Relaxed structures: CaAl2O4

In CaAl2O4, one Al atom in 16 (site 2 of 2) was replaced by Ti or Hg. All runs used one cell of 56 atoms, in which the atoms and the lattice relaxed.

Ti substituting for Al (site 2 of 2) in CaAl2O4 (P21/m), 1 in 16, spin-polarized, relaxed in HSE06:
56
Lattice="4.2019 0 6.9206 -5.5727 7.5845 -0.0057 -5.5727 -7.5845 -0.0057" pbc="T T T"
O -2.103 -0.963 0.494
O -7.675 -0.933 0.488
O -4.869 -0.933 0.515
O -7.656 2.844 0.489
O -4.881 2.844 0.506
O -2.154 2.844 0.517
O -4.869 6.621 0.515
O -4.802 -4.74 0.552
Al -4.853 -6.657 0.777
Al -4.853 -2.823 0.777
Al -4.86 0.947 0.773
Al -4.86 4.741 0.773
Al -7.689 -2.818 0.88
Al -2.11 -2.843 0.889
Al -7.683 0.947 0.884
Al -2.116 0.922 0.886
O -6.235 -2.843 2.079
O -3.527 -2.82 2.118
O -9.1 0.924 2.112
O -6.231 0.946 2.086
O -3.529 0.94 2.118
O -0.662 0.947 2.085
O -6.231 4.742 2.086
O -3.529 4.748 2.118
Ca -4.899 -4.74 2.931
Ca -4.834 2.844 2.935
Ca 0.702 -0.958 2.963
Ca -4.87 -0.938 2.957
Ca -7.667 0.919 3.945
Ca -2.094 -2.815 3.951
Ca -2.074 0.952 3.961
Ca -2.074 4.736 3.961
O -3.517 -4.74 4.714
O -0.622 -4.74 4.768
O -6.284 -0.965 4.82
O 2.155 -0.968 4.802
O -3.417 -0.929 4.796
O -0.712 -0.931 4.825
O -3.397 2.844 4.8
O -0.736 2.844 4.825
Al -4.835 -0.947 6.028
Al 0.738 -0.949 6.033
Al -4.794 2.844 6.032
Al 0.703 2.844 6.019
Ti -2.069 -4.74 6.104
Al -2.082 -0.919 6.145
Al -2.08 2.844 6.145
Al -2.082 6.608 6.145
O -2.063 -6.72 6.411
O -4.847 -2.843 6.421
O -2.063 -2.761 6.411
O 0.724 -2.844 6.428
O -4.848 0.948 6.422
O 0.726 0.947 6.427
O -2.065 0.953 6.406
O -2.065 4.735 6.406

Ti substituting for Al (site 2 of 2) in CaAl2O4 (P21/m), 1 in 16, spin-polarized, relaxed in PBEsol:
56
Lattice="4.2025 0 6.9062 -5.5809 7.583 -0.0012 -5.5809 -7.583 -0.0012" pbc="T T T"
O -4.825 -4.739 0.55
O -2.105 -0.961 0.501
O -7.686 -0.935 0.5
O -4.877 -0.936 0.524
O -7.671 2.844 0.501
O -4.887 2.844 0.517
O -2.151 2.844 0.525
O -4.877 6.623 0.524
Al -4.863 -6.651 0.785
Al -4.863 -2.827 0.785
Al -4.867 0.946 0.785
Al -4.867 4.741 0.785
Al -7.698 -2.822 0.893
Al -2.114 -2.844 0.902
Al -7.695 0.948 0.901
Al -2.117 0.927 0.895
O -6.242 -2.845 2.095
O -3.537 -2.826 2.134
O -9.118 0.931 2.133
O -6.237 0.946 2.103
O -3.535 0.94 2.133
O -0.661 0.949 2.097
O -6.237 4.742 2.103
O -3.535 4.747 2.133
Ca -4.907 -4.739 2.935
Ca -4.843 2.844 2.938
Ca 0.703 -0.954 2.963
Ca -4.878 -0.942 2.962
Ca -2.079 0.951 3.949
Ca -2.079 4.736 3.949
Ca -2.089 -2.814 3.952
Ca -7.67 0.918 3.951
O -3.52 -4.739 4.708
O -0.632 -4.739 4.743
O -6.3 -0.968 4.802
O 2.155 -0.97 4.778
O -3.426 -0.926 4.776
O -0.72 -0.927 4.803
O -3.406 2.844 4.777
O -0.742 2.844 4.802
Al -4.848 -0.946 6.013
Al 0.733 -0.95 6.015
Al -4.811 2.844 6.015
Al 0.695 2.844 6.008
Ti -2.087 -4.739 6.072
Al -2.092 -0.916 6.129
Al -2.091 2.844 6.129
Al -2.092 6.604 6.129
O -2.073 -6.711 6.391
O -4.859 -2.844 6.41
O -2.073 -2.768 6.391
O 0.718 -2.845 6.41
O -4.863 0.95 6.409
O 0.722 0.948 6.411
O -2.074 0.955 6.391
O -2.074 4.732 6.391

Ti substituting for Al (site 2 of 2) in CaAl2O4 (P21/m), 1 in 16, spin-polarized, relaxed in r2SCAN:
56
Lattice="4.2053 0 6.9247 -5.584 7.573 -0.0016 -5.584 -7.573 -0.0016" pbc="T T T"
O -2.107 -0.962 0.498
O -7.691 -0.931 0.496
O -4.879 -0.932 0.521
O -7.673 2.84 0.496
O -4.891 2.84 0.512
O -2.158 2.84 0.522
O -4.879 6.612 0.521
O -4.819 -4.733 0.55
Al -4.864 -6.646 0.782
Al -4.864 -2.82 0.782
Al -4.87 0.945 0.78
Al -4.87 4.735 0.78
Al -7.703 -2.815 0.89
Al -2.115 -2.84 0.898
Al -7.699 0.947 0.896
Al -2.119 0.922 0.892
O -6.247 -2.839 2.087
O -3.536 -2.82 2.124
O -9.12 0.927 2.122
O -6.242 0.945 2.095
O -3.535 0.938 2.124
O -0.663 0.946 2.089
O -6.242 4.735 2.095
O -3.535 4.741 2.124
Ca -4.914 -4.733 2.941
Ca -4.844 2.84 2.944
Ca 0.702 -0.954 2.971
Ca -4.882 -0.939 2.969
Ca -2.093 -2.812 3.959
Ca -7.677 0.918 3.957
Ca -2.079 0.951 3.96
Ca -2.079 4.729 3.96
O -3.532 -4.733 4.725
O -0.624 -4.733 4.765
O -6.302 -0.966 4.828
O 2.155 -0.968 4.806
O -3.429 -0.925 4.804
O -0.718 -0.928 4.83
O -3.408 2.84 4.806
O -0.743 2.84 4.829
Al -4.85 -0.945 6.034
Al 0.734 -0.948 6.036
Al -4.811 2.84 6.036
Al 0.696 2.84 6.026
Ti -2.085 -4.733 6.098
Al -2.092 -0.914 6.152
Al -2.091 2.84 6.151
Al -2.092 6.594 6.152
O -2.073 -6.711 6.417
O -4.862 -2.839 6.431
O -2.073 -2.755 6.417
O 0.719 -2.841 6.433
O -4.865 0.947 6.431
O 0.722 0.945 6.433
O -2.074 0.953 6.414
O -2.074 4.726 6.414

Ti substituting for Al (site 2 of 2) in CaAl2O4 (P21/m), 1 in 16, spin-polarized, relaxed in r2SCAN+rVV10:
56
Lattice="4.2 0 6.9093 -5.5747 7.5521 -0.0029 -5.5747 -7.5521 -0.0029" pbc="T T T"
O -2.103 -0.96 0.5
O -7.678 -0.928 0.497
O -4.87 -0.929 0.52
O -7.661 2.832 0.497
O -4.881 2.832 0.511
O -2.152 2.832 0.524
O -4.87 6.593 0.52
O -4.809 -4.72 0.552
Al -4.856 -6.627 0.78
Al -4.856 -2.813 0.78
Al -4.861 0.943 0.778
Al -4.861 4.721 0.778
Al -7.69 -2.807 0.889
Al -2.111 -2.833 0.899
Al -7.686 0.945 0.896
Al -2.115 0.919 0.891
O -6.235 -2.831 2.084
O -3.531 -2.812 2.121
O -9.106 0.924 2.119
O -6.231 0.944 2.093
O -3.529 0.936 2.121
O -0.661 0.943 2.087
O -6.231 4.72 2.093
O -3.529 4.728 2.121
Ca -4.907 -4.72 2.932
Ca -4.835 2.832 2.937
Ca 0.701 -0.952 2.965
Ca -4.874 -0.936 2.962
Ca -2.091 -2.805 3.949
Ca -7.666 0.917 3.946
Ca -2.075 0.948 3.949
Ca -2.075 4.716 3.949
O -3.523 -4.72 4.707
O -0.625 -4.72 4.752
O -6.292 -0.963 4.812
O 2.153 -0.966 4.791
O -3.422 -0.922 4.788
O -0.717 -0.925 4.815
O -3.401 2.832 4.79
O -0.74 2.832 4.813
Al -4.84 -0.942 6.016
Al 0.734 -0.946 6.019
Al -4.801 2.832 6.019
Al 0.698 2.832 6.007
Ti -2.077 -4.72 6.083
Al -2.087 -0.911 6.136
Al -2.085 2.832 6.135
Al -2.087 6.575 6.136
O -2.068 -6.693 6.401
O -4.851 -2.831 6.41
O 0.719 -2.833 6.413
O -2.068 -2.747 6.401
O -4.855 0.945 6.41
O 0.724 0.943 6.413
O -2.069 0.951 6.396
O -2.069 4.713 6.396

Hg substituting for Al (site 2 of 2) in CaAl2O4 (P21/m), 1 in 16, spin-polarized, relaxed in HSE06:
56
Lattice="4.2062 0 6.926 -5.5882 7.6975 0.0002 -5.5882 -7.6975 0.0002" pbc="T T T"
O -2.132 -1.026 0.512
O -7.72 -0.899 0.512
O -4.859 -0.91 0.539
O -7.677 2.887 0.496
O -4.893 2.887 0.51
O -4.859 6.684 0.539
O -4.772 -4.811 0.569
O -2.216 2.887 0.554
Al -4.87 -6.792 0.784
Al -4.87 -2.83 0.784
Al -4.863 0.959 0.782
Al -4.863 4.814 0.782
Al -2.124 -2.898 0.891
Al -7.696 -2.805 0.885
Al -2.108 0.88 0.885
Al -7.713 0.974 0.892
O -6.25 -2.872 2.108
O -3.539 -2.853 2.123
O -9.127 0.929 2.123
O -0.662 0.948 2.108
O -6.245 0.956 2.09
O -3.524 0.954 2.123
O -6.245 4.817 2.09
O -3.524 4.819 2.123
Ca -4.991 -4.811 2.89
Ca -4.79 2.887 2.899
Ca 0.708 -0.977 2.969
Ca -4.88 -0.947 2.969
Ca -2.087 -2.776 3.938
Ca -7.675 0.852 3.938
Ca -2.08 0.976 3.981
Ca -2.08 4.798 3.981
O -3.671 -4.811 4.635
O -6.098 2.887 4.66
O -6.31 -0.996 4.841
O 2.155 -1.005 4.816
O -3.433 -0.92 4.816
O -0.721 -0.928 4.841
O -3.398 2.887 4.817
O -0.767 2.887 4.842
Hg -2.101 -4.811 5.988
Al -4.805 2.887 6.042
Al 0.666 2.887 6.037
Al -4.857 -0.956 6.052
Al 0.731 -0.968 6.052
Al -2.097 -0.884 6.18
Al -2.096 2.887 6.162
Al -2.097 6.657 6.18
O -4.855 -2.883 6.439
O 0.703 -2.892 6.433
O -4.886 0.968 6.434
O -2.075 0.981 6.424
O 0.733 0.958 6.439
O -2.075 4.792 6.424
O -2.085 -6.961 6.508
O -2.085 -2.661 6.508

Hg substituting for Al (site 2 of 2) in CaAl2O4 (P21/m), 1 in 16, spin-polarized, relaxed in PBEsol:
56
Lattice="4.2189 0 6.9226 -5.5996 7.6914 -0.0031 -5.5996 -7.6914 -0.0031" pbc="T T T"
O -2.136 -1.022 0.514
O -7.735 -0.901 0.511
O -4.869 -0.912 0.54
O -7.692 2.884 0.498
O -4.903 2.884 0.513
O -4.869 6.68 0.54
O -4.767 -4.807 0.585
O -2.224 2.884 0.569
Al -4.878 -6.781 0.788
Al -4.878 -2.833 0.788
Al -4.873 0.96 0.784
Al -4.873 4.809 0.784
Al -2.128 -2.896 0.898
Al -7.712 -2.81 0.889
Al -2.112 0.887 0.892
Al -7.728 0.973 0.895
O -6.261 -2.87 2.12
O -3.547 -2.847 2.135
O -9.147 0.924 2.132
O -0.661 0.947 2.123
O -6.256 0.954 2.098
O -3.534 0.956 2.135
O -6.256 4.814 2.098
O -3.534 4.813 2.135
Ca -5.012 -4.807 2.892
Ca -4.791 2.884 2.897
Ca 0.71 -0.975 2.972
Ca -4.89 -0.947 2.969
Ca -2.094 -2.781 3.928
Ca -7.694 0.858 3.925
Ca -2.084 0.972 3.97
Ca -2.084 4.796 3.97
O -3.681 -4.807 4.602
O -6.103 2.884 4.636
O -6.321 -0.993 4.819
O 2.167 -1.002 4.796
O -3.433 -0.921 4.793
O -0.722 -0.929 4.823
O -3.4 2.884 4.794
O -0.769 2.884 4.821
Hg -2.102 -4.807 5.972
Al -4.863 -0.956 6.036
Al 0.737 -0.967 6.039
Al -4.812 2.884 6.027
Al 0.675 2.884 6.019
Al -2.097 2.884 6.148
Al -2.097 -0.884 6.165
Al -2.097 6.652 6.165
O -4.86 -2.882 6.424
O 0.71 -2.89 6.422
O -4.889 0.967 6.419
O -2.076 0.982 6.41
O 0.739 0.959 6.427
O -2.076 4.787 6.41
O -2.084 -6.947 6.5
O -2.084 -2.667 6.5

Hg substituting for Al (site 2 of 2) in CaAl2O4 (P21/m), 1 in 16, spin-polarized, relaxed in r2SCAN:
56
Lattice="4.2172 0 6.9393 -5.601 7.6796 -0.0009 -5.601 -7.6796 -0.0009" pbc="T T T"
O -2.136 -1.023 0.512
O -7.737 -0.897 0.511
O -4.87 -0.909 0.539
O -7.694 2.88 0.495
O -4.904 2.88 0.51
O -4.87 6.669 0.539
O -4.776 -4.8 0.578
O -2.223 2.88 0.564
Al -4.88 -6.773 0.787
Al -4.88 -2.826 0.787
Al -4.874 0.957 0.783
Al -4.874 4.803 0.783
Al -2.129 -2.892 0.896
Al -7.713 -2.802 0.89
Al -2.112 0.882 0.891
Al -7.729 0.972 0.896
O -6.264 -2.863 2.115
O -3.547 -2.846 2.127
O -9.148 0.926 2.126
O -0.663 0.943 2.116
O -6.259 0.955 2.093
O -3.532 0.952 2.127
O -6.259 4.805 2.093
O -3.532 4.808 2.127
Ca -5.014 -4.8 2.897
Ca -4.792 2.88 2.904
Ca 0.708 -0.974 2.98
Ca -4.893 -0.946 2.979
Ca -2.094 -2.778 3.94
Ca -7.695 0.858 3.939
Ca -2.085 0.97 3.983
Ca -2.085 4.79 3.983
O -3.689 -4.8 4.63
O -6.101 2.88 4.659
O -6.324 -0.992 4.849
O 2.162 -1.001 4.825
O -3.439 -0.919 4.824
O -3.403 2.88 4.824
O -0.77 2.88 4.849
O -0.723 -0.928 4.85
Hg -2.105 -4.8 5.987
Al -4.813 2.88 6.049
Al 0.669 2.88 6.042
Al -4.867 -0.954 6.059
Al 0.734 -0.966 6.06
Al -2.1 -0.883 6.189
Al -2.1 2.88 6.17
Al -2.1 6.642 6.189
O -4.864 -2.877 6.449
O 0.705 -2.886 6.444
O -4.896 0.966 6.443
O -2.078 0.979 6.434
O 0.737 0.957 6.45
O -2.078 4.781 6.434
O -2.088 -6.941 6.525
O -2.088 -2.658 6.525

Hg substituting for Al (site 2 of 2) in CaAl2O4 (P21/m), 1 in 16, spin-polarized, relaxed in r2SCAN+rVV10:
56
Lattice="4.2105 0 6.923 -5.591 7.6551 -0.0016 -5.591 -7.6551 -0.0016" pbc="T T T"
O -2.133 -1.02 0.515
O -7.724 -0.893 0.513
O -4.861 -0.906 0.538
O -7.681 2.871 0.497
O -4.894 2.871 0.509
O -4.861 6.647 0.538
O -4.767 -4.784 0.579
O -2.219 2.871 0.571
Al -4.871 -6.751 0.785
Al -4.871 -2.818 0.785
Al -4.865 0.955 0.781
Al -4.865 4.786 0.781
Al -2.125 -2.884 0.898
Al -7.699 -2.793 0.89
Al -2.108 0.88 0.891
Al -7.716 0.97 0.897
O -6.252 -2.853 2.112
O -3.542 -2.838 2.125
O -9.133 0.924 2.123
O -3.526 0.948 2.124
O -0.661 0.939 2.114
O -6.247 0.954 2.091
O -6.247 4.788 2.091
O -3.526 4.793 2.124
Ca -5.007 -4.784 2.891
Ca -4.782 2.871 2.897
Ca 0.706 -0.972 2.974
Ca -4.885 -0.942 2.972
Ca -2.091 -2.774 3.932
Ca -7.682 0.86 3.931
Ca -2.081 0.966 3.971
Ca -2.081 4.775 3.971
O -3.677 -4.784 4.613
O -6.093 2.871 4.642
O -6.313 -0.989 4.833
O 2.159 -0.998 4.81
O -3.432 -0.916 4.809
O -0.722 -0.924 4.835
O -3.396 2.871 4.807
O -0.767 2.871 4.833
Hg -2.1 -4.784 5.974
Al -4.857 -0.951 6.041
Al 0.734 -0.963 6.043
Al -4.805 2.871 6.03
Al 0.67 2.871 6.023
Al -2.096 -0.878 6.172
Al -2.095 2.871 6.154
Al -2.096 6.619 6.172
O -4.853 -2.869 6.428
O 0.704 -2.877 6.424
O -4.887 0.963 6.422
O -2.073 0.978 6.416
O 0.738 0.955 6.429
O -2.073 4.764 6.416
O -2.084 -6.919 6.508
O -2.084 -2.65 6.508
